Relaxed structures: RuCoSi4

Hydrostatic pressure was applied to RuCoSi4. The atoms and the lattice relaxed at each pressure.

RuCoSi4 (R-3m), unstable to distortion according to a learned potential, relaxed in PBEsol (Quantum ESPRESSO):
{"group": "R-3m", "cell": {"a": 3.778, "c": 39.573}, "sites": [["Co", "6c", 0, 0, 0.3717], ["Ru", "6c", 0, 0, 0.1216], ["Si", "6c", 0, 0, 0.0582], ["Si", "6c", 0, 0, 0.184], ["Si", "6c", 0, 0, 0.3136], ["Si", "6c", 0, 0, 0.4285]]}

RuCoSi4 (R-3m), unstable to distortion according to a learned potential, relaxed in PBE (SIESTA):
{"group": "R-3m", "cell": {"a": 3.822, "c": 40.225}, "sites": [["Co", "6c", 0, 0, 0.3715], ["Ru", "6c", 0, 0, 0.1213], ["Si", "6c", 0, 0, 0.0581], ["Si", "6c", 0, 0, 0.1837], ["Si", "6c", 0, 0, 0.3137], ["Si", "6c", 0, 0, 0.4283]]}

RuCoSi4 (R-3m), at 4 GPa, relaxed in PBEsol (Quantum ESPRESSO):
{"group": "R-3m", "cell": {"a": 3.75, "c": 39.362}, "sites": [["Co", "6c", 0, 0, 0.3716], ["Ru", "6c", 0, 0, 0.1216], ["Si", "6c", 0, 0, 0.0582], ["Si", "6c", 0, 0, 0.184], ["Si", "6c", 0, 0, 0.3137], ["Si", "6c", 0, 0, 0.4284]]}

RuCoSi4 (R-3m), at 4 GPa, relaxed in PBE (SIESTA):
{"group": "R-3m", "cell": {"a": 3.791, "c": 39.967}, "sites": [["Co", "6c", 0, 0, 0.3715], ["Ru", "6c", 0, 0, 0.1213], ["Si", "6c", 0, 0, 0.0581], ["Si", "6c", 0, 0, 0.1838], ["Si", "6c", 0, 0, 0.3137], ["Si", "6c", 0, 0, 0.4282]]}

RuCoSi4 (R-3m), at 8 GPa, relaxed in PBEsol (Quantum ESPRESSO):
{"group": "R-3m", "cell": {"a": 3.726, "c": 39.143}, "sites": [["Co", "6c", 0, 0, 0.3716], ["Ru", "6c", 0, 0, 0.1216], ["Si", "6c", 0, 0, 0.0582], ["Si", "6c", 0, 0, 0.184], ["Si", "6c", 0, 0, 0.3137], ["Si", "6c", 0, 0, 0.4284]]}

RuCoSi4 (R-3m), at 8 GPa, relaxed in PBE (SIESTA):
{"group": "R-3m", "cell": {"a": 3.764, "c": 39.725}, "sites": [["Co", "6c", 0, 0, 0.3715], ["Ru", "6c", 0, 0, 0.1214], ["Si", "6c", 0, 0, 0.0581], ["Si", "6c", 0, 0, 0.1838], ["Si", "6c", 0, 0, 0.3138], ["Si", "6c", 0, 0, 0.4282]]}

RuCoSi4 (R-3m), at 16 GPa, relaxed in PBEsol (Quantum ESPRESSO):
{"group": "R-3m", "cell": {"a": 3.682, "c": 38.798}, "sites": [["Co", "6c", 0, 0, 0.3716], ["Ru", "6c", 0, 0, 0.1216], ["Si", "6c", 0, 0, 0.0581], ["Si", "6c", 0, 0, 0.1839], ["Si", "6c", 0, 0, 0.3138], ["Si", "6c", 0, 0, 0.4283]]}

RuCoSi4 (R-3m), at 16 GPa, relaxed in PBE (SIESTA):
{"group": "R-3m", "cell": {"a": 3.714, "c": 39.328}, "sites": [["Co", "6c", 0, 0, 0.3715], ["Ru", "6c", 0, 0, 0.1214], ["Si", "6c", 0, 0, 0.0581], ["Si", "6c", 0, 0, 0.1837], ["Si", "6c", 0, 0, 0.3139], ["Si", "6c", 0, 0, 0.428]]}
